Relaxed structures: Ta4SnC2As

One point defect at a time was put into Ta4SnC2As: C vacancy; Sn-on-As antisite; Ta interstitial. The perfect cell has 32 atoms. Its lattice was held, and the atoms relaxed.

A neutral C vacancy in Ta4SnC2As (P-6m2), 32-atom cell, relaxed in r2SCAN:
{"group": "P3m1", "cell": {"a": 6.598, "c": 12.711}, "sites": [["As", "1b", "1/3", "2/3", 0.4969], ["As", "3d", 0.3327, 0.1663, 0.5], ["C", "1a", 0, 0, 0.7346], ["C", "3d", 0.5001, 0.0003, 0.7347], ["C", "3d", 0.5005, 0.001, 0.2658], ["Sn", "1c", "2/3", "1/3", 0.0047], ["Sn", "3d", 0.1671, 0.3342, 0.9996], ["Ta", "1b", "1/3", "2/3", 0.1814], ["Ta", "1b", "1/3", "2/3", 0.8209], ["Ta", "1c", "2/3", "1/3", 0.355], ["Ta", "1c", "2/3", "1/3", 0.6443], ["Ta", "3d", 0.1618, 0.3237, 0.3539], ["Ta", "3d", 0.168, 0.336, 0.6436], ["Ta", "3d", 0.3226, 0.1613, 0.1802], ["Ta", "3d", 0.3347, 0.1674, 0.8211]]}

A neutral C vacancy in Ta4SnC2As (P-6m2), 32-atom cell, relaxed in PBEsol:
{"group": "P3m1", "cell": {"a": 6.521, "c": 12.766}, "sites": [["As", "1b", "1/3", "2/3", 0.4967], ["As", "3d", 0.3324, 0.1662, 0.4998], ["C", "1a", 0, 0, 0.7348], ["C", "3d", 0.5001, 0.0001, 0.7349], ["C", "3d", 0.5005, 0.0011, 0.2655], ["Sn", "1c", "2/3", "1/3", 0.0045], ["Sn", "3d", 0.1668, 0.3336, 0.9998], ["Ta", "1b", "1/3", "2/3", 0.181], ["Ta", "1b", "1/3", "2/3", 0.8213], ["Ta", "1c", "2/3", "1/3", 0.3549], ["Ta", "1c", "2/3", "1/3", 0.6442], ["Ta", "3d", 0.1633, 0.3266, 0.3544], ["Ta", "3d", 0.1678, 0.3355, 0.6437], ["Ta", "3d", 0.3244, 0.1622, 0.1797], ["Ta", "3d", 0.3347, 0.1674, 0.8215]]}

A neutral C vacancy in Ta4SnC2As (P-6m2), 32-atom cell, relaxed in r2SCAN+SOC:
{"group": "P3m1", "cell": {"a": 6.6, "c": 12.694}, "sites": [["As", "1b", "1/3", "2/3", 0.4968], ["As", "3d", 0.3327, 0.1663, 0.5], ["C", "1a", 0, 0, 0.7347], ["C", "3d", 0.5002, 0.0004, 0.735], ["C", "3d", 0.5004, 0.0009, 0.2656], ["Sn", "1c", "2/3", "1/3", 0.0045], ["Sn", "3d", 0.1671, 0.3342, 0.9996], ["Ta", "1b", "1/3", "2/3", 0.181], ["Ta", "1b", "1/3", "2/3", 0.8208], ["Ta", "1c", "2/3", "1/3", 0.355], ["Ta", "1c", "2/3", "1/3", 0.6446], ["Ta", "3d", 0.1621, 0.3241, 0.3541], ["Ta", "3d", 0.1679, 0.3359, 0.644], ["Ta", "3d", 0.324, 0.162, 0.1797], ["Ta", "3d", 0.3345, 0.1672, 0.8212]]}

A neutral Sn-on-As antisite in Ta4SnC2As (P-6m2), 32-atom cell, relaxed in r2SCAN:
{"group": "P-6m2", "cell": {"a": 6.598, "c": 12.711}, "sites": [["As", "3k", 0.5009, 0.0018, 0.5], ["C", "2i", "2/3", "1/3", 0.2575], ["C", "6n", 0.1665, 0.333, 0.2619], ["Sn", "1b", 0, 0, 0.5], ["Sn", "1c", "1/3", "2/3", 0], ["Sn", "3j", 0.3322, 0.1661, 0], ["Ta", "2g", 0, 0, 0.1764], ["Ta", "2h", "1/3", "2/3", 0.3524], ["Ta", "6n", 0.004, 0.502, 0.1743], ["Ta", "6n", 0.3421, 0.1711, 0.348]]}

A neutral Sn-on-As antisite in Ta4SnC2As (P-6m2), 32-atom cell, relaxed in PBEsol:
{"group": "P-6m2", "cell": {"a": 6.521, "c": 12.766}, "sites": [["As", "3k", 0.5011, 0.0021, 0.5], ["C", "2i", "2/3", "1/3", 0.2573], ["C", "6n", 0.1666, 0.3333, 0.2619], ["Sn", "1b", 0, 0, 0.5], ["Sn", "1c", "1/3", "2/3", 0], ["Sn", "3j", 0.3323, 0.1661, 0], ["Ta", "2g", 0, 0, 0.1759], ["Ta", "2h", "1/3", "2/3", 0.353], ["Ta", "6n", 0.0039, 0.5019, 0.1739], ["Ta", "6n", 0.3425, 0.1712, 0.3481]]}

A neutral Sn-on-As antisite in Ta4SnC2As (P-6m2), 32-atom cell, relaxed in r2SCAN+SOC:
{"group": "P-6m2", "cell": {"a": 6.6, "c": 12.694}, "sites": [["As", "3k", 0.5009, 0.0018, 0.5], ["C", "2i", "2/3", "1/3", 0.2572], ["C", "6n", 0.1665, 0.3329, 0.2618], ["Sn", "1b", 0, 0, 0.5], ["Sn", "1c", "1/3", "2/3", 0], ["Sn", "3j", 0.3322, 0.1661, 0], ["Ta", "2g", 0, 0, 0.1763], ["Ta", "2h", "1/3", "2/3", 0.3521], ["Ta", "6n", 0.0041, 0.502, 0.1742], ["Ta", "6n", 0.3423, 0.1711, 0.3478]]}

A neutral Ta interstitial in Ta4SnC2As (P-6m2), 32-atom cell, relaxed in r2SCAN:
33
Lattice="6.5981 0 0 -3.299 5.7141 0 0 0 12.7112" pbc="T T T"
Ta 0.786 0.569 0
Sn 5.023 1.506 0
Sn 1.206 3.089 0
Sn 3.713 3.771 0
Sn -0.121 5.389 0
Ta 3.218 1.973 2.305
Ta 1.672 4.89 2.315
Ta -0.008 1.966 2.384
Ta -1.7 4.898 2.384
C 4.901 1.063 3.408
C -0.006 3.921 3.41
C 3.272 3.886 3.408
C 1.62 1.05 3.484
Ta -0.035 0.095 4.575
Ta 3.294 0.099 4.558
Ta -1.674 2.958 4.552
Ta 1.633 2.976 4.558
As -0.025 2.01 6.356
As 3.281 2.01 6.356
As -1.671 4.86 6.356
As 1.621 4.861 6.356
Ta -0.035 0.095 8.136
Ta 3.294 0.099 8.153
Ta -1.674 2.958 8.159
Ta 1.633 2.976 8.153
C 1.62 1.05 9.228
C 4.901 1.063 9.303
C -0.006 3.921 9.301
C 3.272 3.886 9.303
Ta -0.008 1.966 10.327
Ta -1.7 4.898 10.327
Ta 3.218 1.973 10.406
Ta 1.672 4.89 10.396

A neutral Ta interstitial in Ta4SnC2As (P-6m2), 32-atom cell, relaxed in PBEsol:
33
Lattice="6.5212 0 0 -3.2606 5.6475 0 0 0 12.7655" pbc="T T T"
Ta 0.777 0.563 0
Sn 4.961 1.489 0
Sn 1.185 3.054 0
Sn 3.672 3.723 0
Sn -0.122 5.316 0
Ta 3.183 1.952 2.311
Ta 1.651 4.832 2.312
Ta -0.008 1.952 2.382
Ta -1.673 4.836 2.382
C 4.848 1.049 3.418
C 3.233 3.845 3.418
C -0.005 3.876 3.421
C 1.599 1.037 3.487
Ta -0.035 0.094 4.593
Ta 3.254 0.098 4.578
Ta -1.654 2.924 4.571
Ta 1.613 2.94 4.578
As -0.026 1.986 6.383
As 3.243 1.986 6.383
As -1.653 4.803 6.383
As 1.601 4.804 6.383
Ta -0.035 0.094 8.173
Ta 3.254 0.098 8.188
Ta -1.654 2.924 8.195
Ta 1.613 2.94 8.188
C 1.599 1.037 9.278
C 4.848 1.049 9.347
C 3.233 3.845 9.347
C -0.005 3.876 9.344
Ta -0.008 1.952 10.384
Ta -1.673 4.836 10.384
Ta 3.183 1.952 10.455
Ta 1.651 4.832 10.454

A neutral Ta interstitial in Ta4SnC2As (P-6m2), 32-atom cell, relaxed in r2SCAN+SOC:
{"group": "Amm2", "cell": {"a": 12.694, "b": 6.6, "c": 11.431}, "sites": [["As", "2b", 0.5, 0, 0.3517], ["As", "2b", 0.5, 0, 0.8507], ["As", "4e", 0.5, 0.2494, 0.6012], ["C", "4c", 0.2683, 0, 0.6863], ["C", "4c", 0.274, 0, 0.1839], ["C", "8f", 0.2681, 0.2469, 0.4331], ["Sn", "4d", 0, 0.1982, 0.4616], ["Sn", "4d", 0, 0.2013, 0.7418], ["Ta", "2a", 0, 0, 0.0996], ["Ta", "4c", 0.1814, 0, 0.3454], ["Ta", "4c", 0.1823, 0, 0.8557], ["Ta", "4c", 0.3581, 0, 0.5177], ["Ta", "4c", 0.3598, 0, 0.0166], ["Ta", "8f", 0.1876, 0.2436, 0.1006], ["Ta", "8f", 0.3585, 0.2483, 0.7691]]}
